Relaxed structures: ScInN2

A uniaxial stress strained ScInN2 along [001]. Positive strain is tensile. The atoms and the rest of the lattice relaxed, so that the only stress is the imposed one.

ScInN2 (P-4m2), -1.2% uniaxial strain along [001], relaxed in PBEsol (Quantum ESPRESSO):
{"group": "P-4m2", "cell": {"a": 3.511, "c": 4.777}, "sites": [["In", "1c", 0.5, 0.5, 0.5], ["N", "2g", 0, 0.5, 0.2364], ["Sc", "1a", 0, 0, 0]]}

ScInN2 (P-4m2), -1.2% uniaxial strain along [001], relaxed in PBE (ABINIT):
{"group": "P-4m2", "cell": {"a": 3.55, "c": 4.847}, "sites": [["In", "1c", 0.5, 0.5, 0.5], ["N", "2g", 0, 0.5, 0.2345], ["Sc", "1a", 0, 0, 0]]}

ScInN2 (P-4m2), +1.2% uniaxial strain along [001], relaxed in PBEsol (Quantum ESPRESSO):
{"group": "P-4m2", "cell": {"a": 3.477, "c": 4.893}, "sites": [["In", "1c", 0.5, 0.5, 0.5], ["N", "2g", 0, 0.5, 0.2369], ["Sc", "1a", 0, 0, 0]]}

ScInN2 (P-4m2), +1.2% uniaxial strain along [001], relaxed in PBE (ABINIT):
{"group": "P-4m2", "cell": {"a": 3.517, "c": 4.965}, "sites": [["In", "1c", 0.5, 0.5, 0.5], ["N", "2g", 0, 0.5, 0.2351], ["Sc", "1a", 0, 0, 0]]}

ScInN2 (P-4m2), +2.4% uniaxial strain along [001], relaxed in PBEsol (Quantum ESPRESSO):
{"group": "P-4m2", "cell": {"a": 3.461, "c": 4.951}, "sites": [["In", "1c", 0.5, 0.5, 0.5], ["N", "2g", 0, 0.5, 0.2371], ["Sc", "1a", 0, 0, 0]]}

ScInN2 (P-4m2), +2.4% uniaxial strain along [001], relaxed in PBE (ABINIT):
{"group": "P-4m2", "cell": {"a": 3.501, "c": 5.024}, "sites": [["In", "1c", 0.5, 0.5, 0.5], ["N", "2g", 0, 0.5, 0.2353], ["Sc", "1a", 0, 0, 0]]}

ScInN2 (P-4m2), +2.4% uniaxial strain along [001], other dimensions held, relaxed in PBEsol (Quantum ESPRESSO):
{"group": "P-4m2", "cell": {"a": 3.494, "c": 4.951}, "sites": [["In", "1c", 0.5, 0.5, 0.5], ["N", "2g", 0, 0.5, 0.2368], ["Sc", "1a", 0, 0, 0]]}

ScInN2 (P-4m2), +2.4% uniaxial strain along [001], other dimensions held, relaxed in PBE (ABINIT):
{"group": "P-4m2", "cell": {"a": 3.534, "c": 5.024}, "sites": [["In", "1c", 0.5, 0.5, 0.5], ["N", "2g", 0, 0.5, 0.2349], ["Sc", "1a", 0, 0, 0]]}
